Relaxed structures: CuInO2

Superlattices of CuInO2 and CuGaO2 were built with (0001) interfaces. Each has n planes of In and then n of Ga, and n was varied. Each stands free: its atoms and lattice relaxed, so the two kinds of layer share one in-plane lattice. The two pure crystals are given unstrained, in the same structure.

Cu2InGaO4 (P-3m1), 1 + 1 superlattice, relaxed in PBE (VASP):
{"group": "P-3m1", "cell": {"a": 3.19, "c": 11.675}, "sites": [["Cu", "2d", "1/3", "2/3", 0.242], ["Ga", "1a", 0, 0, 0], ["In", "1b", 0, 0, 0.5], ["O", "2d", "1/3", "2/3", 0.0824], ["O", "2d", "1/3", "2/3", 0.4013]]}
